Mg3Au2Cu (Cmmm)

Mg3Au2Cu was built from Mg3Ir2Cu (Cmmm) by replacing Ir by Au.

Method
Our DFT code relaxed the cell in r2SCAN, with our DFT code's soft PAW datasets, plane waves to 500 eV, Gaussian smearing of 0.1 eV. A copy was also relaxed with the hybrid HSE06 (our DFT code), PBEsol (our DFT code) and the machine-learned potential PET-OMat-S.

Computing times, on virtual CPUs of a shared AMD EPYC server
Method | k-points | One run
r2SCAN (our DFT code) | 9×9×11 | 70 s on 1 CPU
r2SCAN (VASP) | 9×9×11 | not given
PBEsol (our DFT code) | 9×9×11 | 45 s on 1 CPU
r2SCAN+rVV10 (our DFT code) | 9×9×11 | 46 s on 1 CPU
mBEEF (VASP) | 9×9×11 | not given
HSE06 (our DFT code) | 7×7×9 | 38 s on 6 CPUs
PET-OMat-S | n/a | under 1 s on 1 CPU
One run is the wall time to compute the 6-atom cell from scratch, at fixed geometry with those k-points, plus any analysis of its bands, orbitals and charges, which differs between methods.

HSE06 tends to make a metal's bands too wide and its moments too large, so a GGA is often nearer to measurement. The density of states is a broadened average over interpolated bands, and can be 20% or more from the value at the Fermi level itself.

Structure
The crystal is orthorhombic (Cmmm). Its primitive cell in JSON:
{"lattice_angstrom": [[2.2615, -6.7798, 0.0], [2.2615, 6.7798, 0.0], [0.0, 0.0, 3.283]], "species": ["Mg", "Mg", "Mg", "Cu", "Au", "Au"], "fractional": [[0.0, 0.0, 0.0], [0.6639, 0.3361, 0.0], [0.3361, 0.6639, 0.0], [0.5, 0.5, 0.5], [0.8359, 0.1641, 0.5], [0.1641, 0.8359, 0.5]]}

Properties
Property | r2SCAN | HSE06 | PBEsol | PET-OMat-S
Formation energy (eV/atom) | −0.428 | −0.434 | −0.418 | −0.439
Volume per atom (Å³) | 16.78 | 17.11 | 16.60 | 17.26
Bulk modulus (GPa) | n/a | 79 | 86 | 74
Density of states at E_F (states/eV per atom) | 0.26 | 0.26 | 0.27 | n/a
Highest phonon at Γ (cm⁻¹) | 287 | 273 | 285 | 275

It has no band gap in r2SCAN. It has none in HSE06 either.

Stability
At 0 K, r2SCAN finds no imaginary vibration at the zone centre.